Tetragonal Pt4HgCu5 from first principles

Pt4HgCu5 was derived from Pt4AuCu5 (P4/mmm) by replacing Au by Hg.

We optimised the atoms and lattice with plane-wave PBEsol in VASP, keeping the symmetry. We then ran the hybrid MN12-SX (VASP) and r2SCAN (VASP) on the result. For comparison we relaxed it with the machine-learned potential PET-OMat-S.

Computing times, on virtual CPUs of a shared Intel Xeon server
Method | k-points | One run
PBEsol (VASP) | 11×11×2 | 2.3 min on 2 CPUs
OFR2 (VASP) | 11×11×2 | 2.5 min on 4 CPUs
r2SCAN (VASP) | 11×11×2 | 4.7 min on 4 CPUs
MN12-SX (VASP) | 12×12×2 | 1.7 h on 16 CPUs
PET-OMat-S | n/a | under 1 s on 1 CPU
One run is the wall time to compute the 10-atom cell from scratch, at fixed geometry with those k-points, plus any analysis of its bands, orbitals and charges, which differs between methods. MN12-SX (VASP) takes its exact exchange from every second k-point along each axis.

MN12-SX tends to make a metal's bands too wide and its moments too large, so a GGA is often nearer to measurement. MN12-SX is a screened hybrid meta-GGA of the Minnesota family, fitted to molecules and solids. The density of states is a broadened average over interpolated bands, and can be 20% or more from the value at the Fermi level itself.

The crystal is tetragonal (P4/mmm). Its primitive cell in extended XYZ format, in Å:
10
Lattice="2.7832 0 0 0 2.7832 0 0 0 17.7293" pbc="T T T"
Cu 1.392 1.392 0
Cu 1.392 1.392 3.448
Cu 1.392 1.392 14.281
Cu 1.392 1.392 6.889
Cu 1.392 1.392 10.84
Pt 0 0 1.726
Pt 0 0 16.003
Pt 0 0 5.175
Pt 0 0 12.554
Hg 0 0 8.865

At 0 K, PET-OMat-S finds no imaginary vibration in a supercell of 40 atoms.

Property | Method and value
Formation energy (eV/atom) | PBEsol gives −0.072, PET-OMat-S gives −0.066
Volume per atom (Å³) | PBEsol gives 13.73, PET-OMat-S gives 14.35
Bulk modulus (GPa) | PET-OMat-S gives 157
Density of states at E_F (states/eV per atom) | PBEsol gives 0.68, MN12-SX gives 0.33, r2SCAN gives 0.59

It has no band gap in PBEsol, and the states at the Fermi level are mainly Pt d and Cu d. It has none in MN12-SX either.